Relaxed structures: Nb2WTiO8

Biaxial strain was applied to Nb2WTiO8 in the (001) plane. Positive strain is tensile. Indices refer to the conventional cell of the ordered crystal (Pm). The atoms and the rest of the lattice relaxed, so that the only stress is the imposed one.

Nb2WTiO8 (Pm), unstable to distortion according to a learned potential, relaxed in r2SCAN (VASP):
{"group": "Pm", "cell": {"a": 4.848, "b": 2.884, "c": 9.711, "beta": 90.89}, "sites": [["Nb", "1a", 0.001, 0, 0.501], ["Nb", "1b", 0.4957, 0.5, 0.2439], ["O", "1a", 0.2805, 0, 0.3491], ["O", "1a", 0.2983, 0, 0.8584], ["O", "1a", 0.7005, 0, 0.1392], ["O", "1a", 0.7193, 0, 0.6522], ["O", "1b", 0.1881, 0.5, 0.096], ["O", "1b", 0.2294, 0.5, 0.6102], ["O", "1b", 0.7753, 0.5, 0.3939], ["O", "1b", 0.8071, 0.5, 0.8986], ["Ti", "1a", 0.9993, 0, 0.0002], ["W", "1b", 0.5055, 0.5, 0.7573]]}

Nb2WTiO8 (Pm), -0.8% biaxial strain in the (001) plane, relaxed in r2SCAN (VASP):
{"group": "Pm", "cell": {"a": 4.81, "b": 2.861, "c": 9.803, "beta": 90.93}, "sites": [["Nb", "1a", 0.0013, 0, 0.5007], ["Nb", "1b", 0.4956, 0.5, 0.244], ["O", "1a", 0.2738, 0, 0.3478], ["O", "1a", 0.2951, 0, 0.8572], ["O", "1a", 0.706, 0, 0.1403], ["O", "1a", 0.724, 0, 0.6537], ["O", "1b", 0.1928, 0.5, 0.0942], ["O", "1b", 0.2329, 0.5, 0.6092], ["O", "1b", 0.7696, 0.5, 0.3959], ["O", "1b", 0.8041, 0.5, 0.8996], ["Ti", "1a", 0.999, 0, 0.0004], ["W", "1b", 0.5056, 0.5, 0.757]]}

Nb2WTiO8 (Pm), -0.8% biaxial strain in the (001) plane, relaxed in PBE (VASP):
{"group": "Pm", "cell": {"a": 4.842, "b": 2.876, "c": 9.865, "beta": 90.94}, "sites": [["Nb", "1a", 0.0006, 0, 0.5008], ["Nb", "1b", 0.4948, 0.5, 0.2441], ["O", "1a", 0.2797, 0, 0.3485], ["O", "1a", 0.2945, 0, 0.8565], ["O", "1a", 0.7032, 0, 0.142], ["O", "1a", 0.7225, 0, 0.6528], ["O", "1b", 0.1922, 0.5, 0.0954], ["O", "1b", 0.2313, 0.5, 0.6086], ["O", "1b", 0.7747, 0.5, 0.3951], ["O", "1b", 0.8021, 0.5, 0.8996], ["Ti", "1a", 0.999, 0, 0.0002], ["W", "1b", 0.5054, 0.5, 0.7566]]}

Nb2WTiO8 (Pm), +0.8% biaxial strain in the (001) plane, relaxed in r2SCAN (VASP):
{"group": "Pm", "cell": {"a": 4.888, "b": 2.907, "c": 9.611, "beta": 90.87}, "sites": [["Nb", "1a", 0.0007, 0, 0.5012], ["Nb", "1b", 0.4957, 0.5, 0.2437], ["O", "1a", 0.2864, 0, 0.3506], ["O", "1a", 0.3018, 0, 0.8597], ["O", "1a", 0.6957, 0, 0.1379], ["O", "1a", 0.7145, 0, 0.6507], ["O", "1b", 0.184, 0.5, 0.0976], ["O", "1b", 0.2257, 0.5, 0.6114], ["O", "1b", 0.7805, 0.5, 0.3922], ["O", "1b", 0.8101, 0.5, 0.8973], ["Ti", "1a", 0.9995, 0, 0], ["W", "1b", 0.5054, 0.5, 0.7576]]}

Nb2WTiO8 (Pm), +0.8% biaxial strain in the (001) plane, relaxed in PBE (VASP):
{"group": "Pm", "cell": {"a": 4.92, "b": 2.922, "c": 9.676, "beta": 90.95}, "sites": [["Nb", "1a", 0.0004, 0, 0.5009], ["Nb", "1b", 0.4948, 0.5, 0.2438], ["O", "1a", 0.2886, 0, 0.3511], ["O", "1a", 0.3014, 0, 0.8586], ["O", "1a", 0.6956, 0, 0.1396], ["O", "1a", 0.7141, 0, 0.6503], ["O", "1b", 0.1852, 0.5, 0.0978], ["O", "1b", 0.2243, 0.5, 0.6103], ["O", "1b", 0.7832, 0.5, 0.3929], ["O", "1b", 0.8078, 0.5, 0.8974], ["Ti", "1a", 0.9991, 0, 0.0002], ["W", "1b", 0.5054, 0.5, 0.7571]]}

Nb2WTiO8 (Pm), +1.6% biaxial strain in the (001) plane, relaxed in r2SCAN (VASP):
{"group": "Pm", "cell": {"a": 4.927, "b": 2.93, "c": 9.511, "beta": 90.85}, "sites": [["Nb", "1a", 0.0005, 0, 0.5014], ["Nb", "1b", 0.4957, 0.5, 0.2435], ["O", "1a", 0.2913, 0, 0.352], ["O", "1a", 0.3045, 0, 0.8607], ["O", "1a", 0.6925, 0, 0.137], ["O", "1a", 0.71, 0, 0.6494], ["O", "1b", 0.1813, 0.5, 0.0988], ["O", "1b", 0.2223, 0.5, 0.6123], ["O", "1b", 0.7848, 0.5, 0.391], ["O", "1b", 0.8124, 0.5, 0.8962], ["Ti", "1a", 0.9994, 0, 0], ["W", "1b", 0.5053, 0.5, 0.7579]]}

Nb2WTiO8 (Pm), +1.6% biaxial strain in the (001) plane, relaxed in PBE (VASP):
{"group": "Pm", "cell": {"a": 4.959, "b": 2.945, "c": 9.578, "beta": 90.96}, "sites": [["Nb", "1a", 0.0004, 0, 0.501], ["Nb", "1b", 0.4948, 0.5, 0.2436], ["O", "1a", 0.2926, 0, 0.3524], ["O", "1a", 0.304, 0, 0.8593], ["O", "1a", 0.6929, 0, 0.1388], ["O", "1a", 0.7102, 0, 0.6492], ["O", "1b", 0.1828, 0.5, 0.0988], ["O", "1b", 0.2208, 0.5, 0.6109], ["O", "1b", 0.7873, 0.5, 0.3921], ["O", "1b", 0.8097, 0.5, 0.8964], ["Ti", "1a", 0.9991, 0, 0.0002], ["W", "1b", 0.5055, 0.5, 0.7573]]}

Nb2WTiO8 (Pm), +1.6% biaxial strain in the (001) plane, other dimensions held, relaxed in r2SCAN (VASP):
{"group": "Pm", "cell": {"a": 4.927, "b": 2.93, "c": 9.71, "beta": 90.91}, "sites": [["Nb", "1a", 0.0009, 0, 0.5016], ["Nb", "1b", 0.4963, 0.5, 0.2446], ["O", "1a", 0.2865, 0, 0.3499], ["O", "1a", 0.3025, 0, 0.858], ["O", "1a", 0.6945, 0, 0.1397], ["O", "1a", 0.7149, 0, 0.6512], ["O", "1b", 0.1836, 0.5, 0.0963], ["O", "1b", 0.2269, 0.5, 0.6109], ["O", "1b", 0.7808, 0.5, 0.3928], ["O", "1b", 0.8081, 0.5, 0.8979], ["Ti", "1a", 0.9995, 0, 0.9999], ["W", "1b", 0.5056, 0.5, 0.7571]]}

Nb2WTiO8 (Pm), +1.6% biaxial strain in the (001) plane, other dimensions held, relaxed in PBE (VASP):
{"group": "Pm", "cell": {"a": 4.959, "b": 2.945, "c": 9.771, "beta": 90.96}, "sites": [["Nb", "1a", 0.0006, 0, 0.5012], ["Nb", "1b", 0.4953, 0.5, 0.2447], ["O", "1a", 0.2884, 0, 0.3505], ["O", "1a", 0.3026, 0, 0.8569], ["O", "1a", 0.6943, 0, 0.1414], ["O", "1a", 0.7144, 0, 0.6508], ["O", "1b", 0.1846, 0.5, 0.0966], ["O", "1b", 0.2253, 0.5, 0.61], ["O", "1b", 0.7834, 0.5, 0.3936], ["O", "1b", 0.8062, 0.5, 0.8976], ["Ti", "1a", 0.9993, 0, 0.0002], ["W", "1b", 0.5058, 0.5, 0.7566]]}
